Magnetic moments of EuPt2CP (Cmcm)

The starting structure is that of ErOs2SiC (Cmcm), with Er replaced by Eu, Si replaced by P, and Os replaced by Pt.

Method
VASP relaxed the atoms and the lattice in PBE+U, with PBE PAW potentials (C, P, Eu, Pt), a 520 eV cutoff, Gaussian smearing of 0.1 eV, U = 6 eV on Eu f and 7×4×2 k-points along the computed cell's own vectors. The spins are collinear and spin–orbit coupling is left out, so no moment has an orbital part. An atom's moment is the part within a sphere round it, so the atoms' moments needn't add up to the cell's. In a test, a search of spin orders like the one below ended with antiparallel spins for three in four known antiferromagnets, and with parallel ones for seven in eight ferromagnets.

Computing times, on virtual CPUs of a shared Intel Xeon server
Method | k-points | Work | Runs | Total CPU time
PBE+U (VASP) | 7×4×2 | 1 cell of 20 atoms, relaxed | 15 | 53 h
A total includes any relaxation, mostly from another method's geometry, and further runs for band edges, spin states, other properties or references, whose cells and meshes can differ.

The PBE+U formation energy is against the pure elements, each relaxed by the same method, and has no fitted corrections. In a test on known compounds, such values lay typically 0.05 eV per atom from measured enthalpies, and over 0.18 in one case of ten. It doesn't show whether the crystal is stable against other compounds.

Structure
The crystal is orthorhombic (Cmcm). Its 20-atom cell in fractional coordinates:
a, b, c = 4.117, 7.121, 11.588 Å; α, β, γ = 90°, 90°, 90°
C 0 0.5 0
C 0 0 0
C 0.5 0.5 0.5
C 0.5 0 0.5
P 0.5 0.75 0.7711
P 0.5 0.25 0.2289
P 0 0.75 0.2711
P 0 0.25 0.7289
Eu 0.5 0.75 0.028
Eu 0.5 0.25 0.972
Eu 0 0.75 0.528
Eu 0 0.25 0.472
Pt 0.5 0.5349 0.3353
Pt 0.5 0.4651 0.6647
Pt 0.5 0.0349 0.6647
Pt 0.5 0.9651 0.3353
Pt 0 0.5349 0.8353
Pt 0 0.4651 0.1647
Pt 0 0.0349 0.1647
Pt 0 0.9651 0.8353

Spin moments in μB, in the same order of atoms:
PBE+U: 0.00 0.00 0.00 0.00 −0.01 −0.01 0.01 0.01 6.66 6.66 −6.66 −6.66 0.00 0.00 0.00 0.00 0.00 0.00 0.00 0.00

Results
Net spin moment of the 20-atom cell: PBE+U gives 0.00 μB
Formation energy: PBE+U gives −0.272 eV/atom
Volume: PBE+U gives 16.99 Å³ per atom

In PBE+U the state given has antiparallel spins that cancel, and no gap or one of under 0.1 eV. Its spins started with sizes of 7 μB on Eu. The cell was doubled to hold this order. The crystal was first relaxed from a start with parallel spins, and two other patterns of signs were then tried at that geometry. The lower lay 3 meV per atom of Eu below the first state, so it was relaxed in its turn and is the one given. The first had parallel spins, with a net moment of 27.78 μB for this cell. So small a difference leaves the true order open. The relaxation kept the symmetry of the atoms and their starting spins. Any distortions of under 0.02 Å were then averaged out.